Relaxed structures: Ru2Ge3

In Ru2Ge3, one Ge atom in 24 (5-fold site) was replaced by S, Fe or Zn. All runs used one cell of 40 atoms, in which the atoms and the lattice relaxed.

Ru2Ge3 (P-4c2), relaxed in r2SCAN+rVV10:
{"group": "P-4c2", "cell": {"a": 5.721, "c": 9.244}, "sites": [["Ge", "4f", 0.327, 0.327, 0.75], ["Ge", "8j", 0.151, 0.2828, 0.0858], ["Ru", "2a", 0, 0, 0.25], ["Ru", "2d", 0.5, 0.5, 0], ["Ru", "4i", 0, 0.5, 0.3762]]}

S substituting for Ge (5-fold site) in Ru2Ge3 (P-4c2), 1 in 24, relaxed in r2SCAN:
40
Lattice="5.7529 5.7529 0 5.7319 -5.7319 -0.0065 -0.0052 -5.7477 -9.2604" pbc="T T T"
Ge 10.078 -4.874 -8.704
Ge 7.397 -6.62 -8.456
Ge 1.633 -6.641 -8.448
Ge 4.088 -4.878 -8.439
Ru 5.739 -8.599 -8.1
Ru 5.791 -2.927 -8.111
Ge 3.853 -7.619 -6.949
Ru 5.769 -5.703 -6.949
Ge 1.909 -3.831 -6.946
S 7.633 -3.839 -6.949
Ge 3.931 -1.809 -6.946
Ru 5.753 0.013 -6.946
Ru 2.873 -5.732 -5.798
Ru 8.545 -5.681 -5.788
Ge 6.593 -7.383 -5.459
Ge 10.584 -4.086 -5.451
Ge 4.852 -4.075 -5.443
Ge 6.598 -1.394 -5.195
Ru 2.861 -2.873 -4.62
Ru 8.577 -2.87 -4.576
Ge 7.261 -4.863 -3.868
Ge 9.866 -0.863 -3.848
Ge 3.977 -0.845 -3.78
Ge 7.414 0.91 -3.788
Ru 5.727 -2.872 -3.477
Ru 5.741 2.88 -3.484
Ru 5.728 -0.019 -2.363
Ru 5.705 -5.749 -2.275
Ge 3.841 -3.85 -2.321
Ge 1.848 -1.895 -2.283
Ge 7.627 -1.883 -2.318
Ge 3.851 1.856 -2.349
Ru 8.605 0.003 -1.162
Ru 2.872 -0.004 -1.148
Ge 6.634 -4.063 -0.85
Ge 4.901 3.985 -0.852
Ge 4.861 -1.611 -0.791
Ge 6.614 1.537 -0.771
Ru 8.607 2.853 -0.062
Ru 8.603 -2.863 -0.019

S substituting for Ge (5-fold site) in Ru2Ge3 (P-4c2), 1 in 24, relaxed in PBEsol:
40
Lattice="5.7214 5.7214 0 5.7063 -5.7063 -0.0105 0.0009 -5.7223 -9.2238" pbc="T T T"
Ge 9.948 -4.857 -8.592
Ge 7.328 -6.589 -8.47
Ge 1.63 -6.59 -8.425
Ge 4.084 -4.857 -8.415
Ru 5.712 -8.562 -8.065
Ru 5.769 -2.894 -8.07
Ge 3.827 -7.598 -6.924
Ru 5.768 -5.658 -6.924
S 7.569 -3.857 -6.924
Ge 1.903 -3.816 -6.919
Ge 3.889 -1.83 -6.919
Ru 5.727 0.008 -6.919
Ru 2.863 -5.713 -5.783
Ru 8.531 -5.656 -5.779
Ge 6.568 -7.341 -5.433
Ge 4.836 -4.097 -5.379
Ge 10.556 -4.074 -5.424
Ge 6.568 -1.477 -5.257
Ru 2.853 -2.866 -4.598
Ru 8.547 -2.864 -4.589
Ge 7.282 -4.853 -3.827
Ge 9.811 -0.864 -3.829
Ge 4.013 -0.846 -3.802
Ge 7.361 0.879 -3.801
Ru 5.704 -2.858 -3.457
Ru 5.719 2.861 -3.46
Ru 5.69 -5.72 -2.284
Ge 3.826 -3.834 -2.311
Ge 1.859 -1.879 -2.291
Ge 7.59 -1.876 -2.314
Ru 5.704 -0.013 -2.341
Ge 3.839 1.862 -2.324
Ru 2.858 0.001 -1.154
Ru 8.566 0.001 -1.168
Ge 6.582 -4.063 -0.824
Ge 4.839 -1.613 -0.796
Ge 6.572 1.579 -0.798
Ge 4.872 4.017 -0.813
Ru 8.559 -2.85 -0.026
Ru 8.561 2.844 -0.035

S substituting for Ge (5-fold site) in Ru2Ge3 (P-4c2), 1 in 24, relaxed in r2SCAN+rVV10 (doubtful: this method may have relaxed the cell to another structure than the given one):
40
Lattice="5.7582 5.7582 0 5.7166 -5.7166 -0.0074 -0.0148 -5.7434 -9.1637" pbc="T T T"
Ru 2.885 -2.872 -9.157
Ge 10.148 -4.865 -8.705
Ge 1.6 -6.634 -8.378
Ge 7.456 -6.578 -8.277
Ge 4.028 -4.902 -8.333
Ru 5.73 -8.588 -7.998
Ru 5.798 -2.968 -7.951
Ge 3.825 -7.617 -6.877
Ru 5.693 -5.749 -6.877
Ge 1.903 -3.822 -6.874
S 7.755 -3.687 -6.877
Ge 3.943 -1.782 -6.874
Ru 5.739 0.013 -6.874
Ru 2.854 -5.712 -5.757
Ru 8.474 -5.644 -5.804
Ge 4.864 -3.986 -5.478
Ge 6.54 -7.414 -5.422
Ge 10.566 -4.084 -5.377
Ge 6.577 -1.294 -5.049
Ru 2.854 -2.84 -4.59
Ru 8.55 -2.853 -4.518
Ge 7.153 -4.853 -3.912
Ge 9.875 -0.834 -3.837
Ge 3.897 -0.806 -3.715
Ge 7.46 0.938 -3.702
Ru 5.713 -2.866 -3.424
Ru 5.73 2.88 -3.428
Ru 5.714 -0.017 -2.362
Ge 3.825 -3.827 -2.296
Ge 7.63 -1.874 -2.295
Ge 3.831 1.844 -2.342
Ru 5.682 -5.742 -2.229
Ge 1.826 -1.909 -2.241
Ru 2.862 -0.011 -1.155
Ru 8.591 0.015 -1.167
Ge 6.636 -3.997 -0.889
Ge 4.934 3.915 -0.868
Ge 4.865 -1.582 -0.754
Ge 6.604 1.454 -0.679
Ru 8.604 2.851 -0.073

Fe substituting for Ge (5-fold site) in Ru2Ge3 (P-4c2), 1 in 24, spin-polarized, relaxed in r2SCAN:
40
Lattice="5.7306 5.7306 0 5.7575 -5.7575 0.01 0.0054 -5.7359 -9.2326" pbc="T T T"
Ru 8.626 -8.622 -9.213
Ge 1.585 -6.639 -8.478
Ge 7.456 -6.59 -8.368
Ge 4.036 -4.891 -8.361
Ge 9.842 -4.86 -8.388
Ru 5.764 -8.592 -8.062
Ru 5.714 -2.861 -8.063
Ge 3.81 -7.693 -6.918
Ru 5.762 -5.741 -6.918
Ge 1.853 -3.892 -6.923
Fe 7.633 -3.87 -6.918
Ge 3.846 -1.899 -6.923
Ru 5.741 -0.005 -6.923
Ru 8.641 -5.788 -5.774
Ru 2.911 -5.739 -5.774
Ge 6.612 -7.467 -5.475
Ge 4.913 -4.047 -5.468
Ge 10.594 -4.187 -5.358
Ge 6.643 -1.661 -5.449
Ru 2.881 -2.877 -4.623
Ru 8.627 -2.88 -4.583
Ge 7.282 -4.878 -3.952
Ge 9.925 -0.873 -3.87
Ge 4.098 -0.878 -3.79
Ge 7.404 0.86 -3.8
Ru 5.749 -2.863 -3.463
Ru 5.734 2.874 -3.482
Ru 5.774 -5.741 -2.305
Ge 3.886 -3.857 -2.289
Ge 1.874 -1.877 -2.303
Ge 7.64 -1.881 -2.315
Ru 5.756 0.007 -2.298
Ge 3.863 1.865 -2.31
Ru 2.884 -0.006 -1.132
Ru 8.634 -0.018 -1.141
Ge 6.627 -4.094 -0.804
Ge 4.862 4.089 -0.824
Ge 4.894 -1.572 -0.734
Ge 6.62 1.515 -0.652
Ru 2.887 -2.87 -0.021

Fe substituting for Ge (5-fold site) in Ru2Ge3 (P-4c2), 1 in 24, spin-polarized, relaxed in PBEsol:
40
Lattice="5.7021 5.7021 0 5.7249 -5.7249 0.0052 0.0072 -5.7092 -9.1949" pbc="T T T"
Ru 8.584 -8.576 -9.183
Ge 1.6 -6.589 -8.43
Ge 7.391 -6.552 -8.365
Ge 4.032 -4.874 -8.343
Ge 9.747 -4.841 -8.327
Ru 5.73 -8.553 -8.024
Ru 5.703 -2.85 -8.003
Ge 3.784 -7.659 -6.893
Ru 5.741 -5.702 -6.893
Ge 1.852 -3.867 -6.896
Fe 7.613 -3.83 -6.893
Ge 3.816 -1.903 -6.896
Ru 5.708 -0.01 -6.896
Ru 2.89 -5.714 -5.762
Ru 8.593 -5.741 -5.783
Ge 6.602 -1.696 -5.458
Ge 6.569 -7.412 -5.443
Ge 4.892 -4.052 -5.421
Ge 10.556 -4.141 -5.356
Ru 2.867 -2.86 -4.603
Ru 8.586 -2.868 -4.566
Ge 7.271 -4.86 -3.917
Ge 4.104 -0.865 -3.813
Ge 9.849 -0.859 -3.838
Ge 7.347 0.843 -3.81
Ru 5.707 2.859 -3.459
Ru 5.72 -2.848 -3.44
Ru 5.744 -5.713 -2.299
Ge 3.858 -3.834 -2.287
Ge 1.87 -1.868 -2.298
Ge 7.602 -1.876 -2.303
Ru 5.723 0.01 -2.292
Ge 3.843 1.861 -2.298
Ru 8.588 -0.014 -1.151
Ru 2.868 -0.005 -1.137
Ge 6.577 -4.089 -0.781
Ge 4.876 -1.587 -0.753
Ge 4.846 4.095 -0.783
Ge 6.576 1.537 -0.674
Ru 2.866 -2.85 -0.025

Fe substituting for Ge (5-fold site) in Ru2Ge3 (P-4c2), 1 in 24, spin-polarized, relaxed in r2SCAN+rVV10:
40
Lattice="5.7155 5.7155 0 5.7421 -5.7421 0.0092 0.0058 -5.7213 -9.1999" pbc="T T T"
Ru 8.604 -8.599 -9.182
Ge 1.584 -6.618 -8.449
Ge 9.811 -4.851 -8.356
Ge 7.437 -6.57 -8.341
Ge 4.024 -4.882 -8.332
Ru 5.749 -8.569 -8.03
Ru 5.701 -2.854 -8.029
Ge 3.797 -7.676 -6.894
Ru 5.747 -5.726 -6.894
Ge 1.851 -3.88 -6.899
Fe 7.614 -3.859 -6.894
Ge 3.834 -1.897 -6.899
Ru 5.726 -0.005 -6.899
Ru 8.619 -5.772 -5.759
Ru 2.904 -5.724 -5.758
Ge 6.591 -7.449 -5.456
Ge 4.903 -4.036 -5.447
Ge 6.622 -1.662 -5.433
Ge 10.571 -4.174 -5.34
Ru 2.874 -2.869 -4.607
Ru 8.605 -2.872 -4.567
Ge 7.267 -4.868 -3.936
Ge 9.896 -0.867 -3.855
Ge 4.085 -0.871 -3.776
Ge 7.387 0.853 -3.787
Ru 5.72 2.867 -3.463
Ru 5.734 -2.855 -3.446
Ru 5.759 -5.726 -2.297
Ge 3.873 -3.845 -2.281
Ge 1.873 -1.876 -2.295
Ge 7.623 -1.878 -2.307
Ru 5.741 0.007 -2.291
Ge 3.849 1.863 -2.303
Ru 2.876 -0.005 -1.134
Ru 8.612 -0.018 -1.143
Ge 6.604 -4.08 -0.802
Ge 4.854 4.075 -0.822
Ge 4.884 -1.571 -0.733
Ge 6.599 1.515 -0.652
Ru 2.879 -2.862 -0.021

Zn substituting for Ge (5-fold site) in Ru2Ge3 (P-4c2), 1 in 24, relaxed in r2SCAN:
40
Lattice="5.7369 5.7369 0 5.7517 -5.7517 0.0118 -0.0022 -5.7347 -9.2358" pbc="T T T"
Ru 8.604 -8.609 -9.216
Ge 1.596 -6.656 -8.467
Ge 7.433 -6.581 -8.358
Ge 4.075 -4.866 -8.414
Ge 9.817 -4.843 -8.379
Ru 5.749 -8.608 -8.066
Ru 5.694 -2.851 -8.085
Ge 3.825 -7.664 -6.919
Ru 5.711 -5.778 -6.919
Ge 1.856 -3.882 -6.925
Zn 7.641 -3.848 -6.919
Ge 3.844 -1.893 -6.925
Ru 5.739 0.002 -6.925
Ru 8.638 -5.795 -5.754
Ru 2.881 -5.74 -5.773
Ge 4.908 -4.056 -5.481
Ge 6.647 -1.672 -5.46
Ge 6.623 -7.414 -5.425
Ge 10.569 -4.156 -5.371
Ru 2.88 -2.885 -4.623
Ru 8.629 -2.853 -4.549
Ge 7.32 -4.868 -3.908
Ge 9.911 -0.861 -3.863
Ge 4.12 -0.881 -3.817
Ge 7.375 0.868 -3.824
Ru 5.747 -2.865 -3.476
Ru 5.742 2.87 -3.469
Ru 5.763 -5.74 -2.306
Ge 3.888 -3.866 -2.296
Ge 1.882 -1.886 -2.303
Ge 7.625 -1.866 -2.307
Ru 5.751 0.009 -2.297
Ge 3.854 1.879 -2.312
Ru 2.872 0.002 -1.146
Ru 8.626 -0.007 -1.127
Ge 6.622 -4.116 -0.779
Ge 4.858 4.117 -0.798
Ge 4.894 -1.58 -0.74
Ge 6.623 1.566 -0.695
Ru 2.901 -2.863 -0.054

Zn substituting for Ge (5-fold site) in Ru2Ge3 (P-4c2), 1 in 24, relaxed in PBEsol:
40
Lattice="5.7117 5.7117 0 5.7263 -5.7263 0.0103 -0.001 -5.7107 -9.189" pbc="T T T"
Ru 8.568 -8.572 -9.174
Ge 1.602 -6.615 -8.421
Ge 4.067 -4.851 -8.383
Ge 7.388 -6.55 -8.333
Ge 9.762 -4.831 -8.331
Ru 5.724 -8.574 -8.014
Ru 5.674 -2.838 -8.031
Ge 3.805 -7.635 -6.885
Ru 5.687 -5.754 -6.885
Ge 1.855 -3.859 -6.89
Zn 7.608 -3.832 -6.885
Ge 3.822 -1.892 -6.89
Ru 5.714 0.001 -6.89
Ru 2.867 -5.717 -5.757
Ru 8.602 -5.767 -5.739
Ge 6.589 -7.373 -5.387
Ge 4.89 -4.052 -5.438
Ge 6.609 -1.678 -5.44
Ge 10.536 -4.127 -5.349
Ru 2.868 -2.872 -4.597
Ru 8.592 -2.842 -4.53
Ge 7.307 -4.855 -3.877
Ge 4.115 -0.871 -3.813
Ge 9.855 -0.85 -3.837
Ge 7.333 0.854 -3.819
Ru 5.724 -2.854 -3.447
Ru 5.717 2.856 -3.439
Ru 5.739 -5.716 -2.296
Ge 3.865 -3.846 -2.288
Ge 1.881 -1.88 -2.294
Ge 7.595 -1.864 -2.293
Ru 5.725 0.01 -2.286
Ge 3.835 1.877 -2.297
Ru 2.86 0.002 -1.153
Ru 8.588 -0.006 -1.134
Ge 6.583 -4.108 -0.762
Ge 4.844 4.111 -0.778
Ge 4.88 -1.586 -0.745
Ge 6.586 1.578 -0.705
Ru 2.888 -2.849 -0.052

Zn substituting for Ge (5-fold site) in Ru2Ge3 (P-4c2), 1 in 24, relaxed in r2SCAN+rVV10:
40
Lattice="5.7215 5.7215 0 5.7369 -5.7369 0.0111 -0.0014 -5.7201 -9.2003" pbc="T T T"
Ru 8.583 -8.587 -9.182
Ge 1.594 -6.635 -8.436
Ge 4.059 -4.858 -8.379
Ge 7.417 -6.561 -8.327
Ge 9.788 -4.834 -8.344
Ru 5.735 -8.584 -8.029
Ru 5.68 -2.846 -8.047
Ge 3.81 -7.65 -6.893
Ru 5.698 -5.763 -6.893
Ge 1.854 -3.87 -6.899
Zn 7.624 -3.836 -6.893
Ge 3.832 -1.892 -6.899
Ru 5.725 0.001 -6.899
Ru 2.876 -5.725 -5.758
Ru 8.614 -5.78 -5.739
Ge 4.9 -4.043 -5.46
Ge 6.603 -7.401 -5.407
Ge 10.546 -4.144 -5.35
Ge 6.626 -1.673 -5.442
Ru 2.873 -2.877 -4.605
Ru 8.607 -2.846 -4.534
Ge 7.304 -4.859 -3.894
Ge 4.106 -0.875 -3.801
Ge 9.885 -0.856 -3.849
Ge 7.36 0.86 -3.809
Ru 5.732 -2.857 -3.457
Ru 5.727 2.862 -3.45
Ru 5.749 -5.725 -2.297
Ge 3.876 -3.853 -2.287
Ge 1.881 -1.884 -2.294
Ge 7.609 -1.864 -2.299
Ru 5.736 0.009 -2.289
Ge 3.841 1.877 -2.303
Ru 2.865 0.002 -1.147
Ru 8.605 -0.008 -1.129
Ge 6.6 -4.101 -0.778
Ge 4.85 4.103 -0.796
Ge 4.884 -1.577 -0.737
Ge 6.603 1.564 -0.692
Ru 2.894 -2.855 -0.053
